Relaxed structures: MgIrCoAl

In MgIrCoAl, one Co atom in 8 was replaced by Zn or Rh. All runs used one cell of 32 atoms, in which the atoms and the lattice relaxed.

MgIrCoAl (F-43m), relaxed in r2SCAN:
{"group": "F-43m", "cell": {"a": 5.945}, "sites": [["Al", "4b", 0, 0, 0.5], ["Co", "4d", 0.25, 0.25, 0.75], ["Ir", "4c", 0.25, 0.25, 0.25], ["Mg", "4a", 0, 0, 0]]}

MgIrCoAl (F-43m), relaxed in r2SCAN+rVV10:
{"group": "F-43m", "cell": {"a": 5.93}, "sites": [["Al", "4b", 0, 0, 0.5], ["Co", "4d", 0.25, 0.25, 0.75], ["Ir", "4c", 0.25, 0.25, 0.25], ["Mg", "4a", 0, 0, 0]]}

MgIrCoAl (F-43m), relaxed in HSE06:
{"group": "F-43m", "cell": {"a": 5.932}, "sites": [["Al", "4b", 0, 0, 0.5], ["Co", "4d", 0.25, 0.25, 0.75], ["Ir", "4c", 0.25, 0.25, 0.25], ["Mg", "4a", 0, 0, 0]]}

Zn substituting for Co in MgIrCoAl (F-43m), 1 in 8, spin-polarized, relaxed in r2SCAN:
{"group": "F-43m", "cell": {"a": 11.95}, "sites": [["Al", "16e", 0.1206, 0.1206, 0.8794], ["Al", "16e", 0.1238, 0.1238, 0.3762], ["Co", "4c", 0.25, 0.25, 0.25], ["Co", "24f", 0, 0, 0.2498], ["Ir", "4a", 0, 0, 0], ["Ir", "4b", 0, 0, 0.5], ["Ir", "24g", 0.0018, 0.25, 0.75], ["Mg", "16e", 0.1224, 0.1224, 0.6224], ["Mg", "16e", 0.125, 0.125, 0.125], ["Zn", "4d", 0.25, 0.25, 0.75]]}

Zn substituting for Co in MgIrCoAl (F-43m), 1 in 8, spin-polarized, relaxed in PBEsol:
{"group": "F-43m", "cell": {"a": 11.915}, "sites": [["Al", "16e", 0.1208, 0.1208, 0.8792], ["Al", "16e", 0.1247, 0.1247, 0.3753], ["Co", "4c", 0.25, 0.25, 0.25], ["Co", "24f", 0, 0, 0.2497], ["Ir", "4a", 0, 0, 0], ["Ir", "4b", 0, 0, 0.5], ["Ir", "24g", 0.0015, 0.25, 0.75], ["Mg", "16e", 0.1225, 0.1225, 0.6225], ["Mg", "16e", 0.1255, 0.1255, 0.1255], ["Zn", "4d", 0.25, 0.25, 0.75]]}

Zn substituting for Co in MgIrCoAl (F-43m), 1 in 8, spin-polarized, relaxed in r2SCAN+rVV10:
{"group": "F-43m", "cell": {"a": 11.92}, "sites": [["Al", "16e", 0.1207, 0.1207, 0.8793], ["Al", "16e", 0.1239, 0.1239, 0.3761], ["Co", "4c", 0.25, 0.25, 0.25], ["Co", "24f", 0, 0, 0.2498], ["Ir", "4a", 0, 0, 0], ["Ir", "4b", 0, 0, 0.5], ["Ir", "24g", 0.0018, 0.25, 0.75], ["Mg", "16e", 0.1224, 0.1224, 0.6224], ["Mg", "16e", 0.125, 0.125, 0.125], ["Zn", "4d", 0.25, 0.25, 0.75]]}

Zn substituting for Co in MgIrCoAl (F-43m), 1 in 8, spin-polarized, relaxed in HSE06 (doubtful):
{"group": "F-43m", "cell": {"a": 12.143}, "sites": [["Al", "16e", 0.1212, 0.1212, 0.8788], ["Al", "16e", 0.1251, 0.1251, 0.3749], ["Co", "4c", 0.25, 0.25, 0.25], ["Co", "24f", 0, 0, 0.2495], ["Ir", "4a", 0, 0, 0], ["Ir", "4b", 0, 0, 0.5], ["Ir", "24g", 0.0028, 0.25, 0.75], ["Mg", "16e", 0.1226, 0.1226, 0.6226], ["Mg", "16e", 0.1258, 0.1258, 0.1258], ["Zn", "4d", 0.25, 0.25, 0.75]]}

Rh substituting for Co in MgIrCoAl (F-43m), 1 in 8, relaxed in r2SCAN:
{"group": "F-43m", "cell": {"a": 11.918}, "sites": [["Al", "16e", 0.1241, 0.1241, 0.8759], ["Al", "16e", 0.1251, 0.1251, 0.3749], ["Co", "4c", 0.25, 0.25, 0.25], ["Co", "24f", 0, 0, 0.2498], ["Ir", "4a", 0, 0, 0], ["Ir", "4b", 0, 0, 0.5], ["Ir", "24g", 0.0013, 0.25, 0.25], ["Mg", "16e", 0.124, 0.124, 0.624], ["Mg", "16e", 0.125, 0.125, 0.125], ["Rh", "4d", 0.25, 0.25, 0.75]]}

Rh substituting for Co in MgIrCoAl (F-43m), 1 in 8, relaxed in PBEsol:
{"group": "F-43m", "cell": {"a": 11.899}, "sites": [["Al", "16e", 0.1241, 0.1241, 0.8759], ["Al", "16e", 0.1252, 0.1252, 0.3748], ["Co", "4c", 0.25, 0.25, 0.25], ["Co", "24f", 0, 0, 0.2498], ["Ir", "4a", 0, 0, 0], ["Ir", "4b", 0, 0, 0.5], ["Ir", "24g", 0.001, 0.25, 0.25], ["Mg", "16e", 0.124, 0.124, 0.624], ["Mg", "16e", 0.125, 0.125, 0.125], ["Rh", "4d", 0.25, 0.25, 0.75]]}

Rh substituting for Co in MgIrCoAl (F-43m), 1 in 8, relaxed in r2SCAN+rVV10:
{"group": "F-43m", "cell": {"a": 11.889}, "sites": [["Al", "16e", 0.1241, 0.1241, 0.8759], ["Al", "16e", 0.1251, 0.1251, 0.3749], ["Co", "4c", 0.25, 0.25, 0.25], ["Co", "24f", 0, 0, 0.2498], ["Ir", "4a", 0, 0, 0], ["Ir", "4b", 0, 0, 0.5], ["Ir", "24g", 0.0012, 0.25, 0.25], ["Mg", "16e", 0.124, 0.124, 0.624], ["Mg", "16e", 0.125, 0.125, 0.125], ["Rh", "4d", 0.25, 0.25, 0.75]]}

Rh substituting for Co in MgIrCoAl (F-43m), 1 in 8, relaxed in HSE06:
{"group": "F-43m", "cell": {"a": 11.892}, "sites": [["Al", "16e", 0.1242, 0.1242, 0.8758], ["Al", "16e", 0.125, 0.125, 0.375], ["Co", "4c", 0.25, 0.25, 0.25], ["Co", "24f", 0, 0, 0.2498], ["Ir", "4a", 0, 0, 0], ["Ir", "4b", 0, 0, 0.5], ["Ir", "24g", 0.0015, 0.25, 0.25], ["Mg", "16e", 0.124, 0.124, 0.624], ["Mg", "16e", 0.1249, 0.1249, 0.1249], ["Rh", "4d", 0.25, 0.25, 0.75]]}
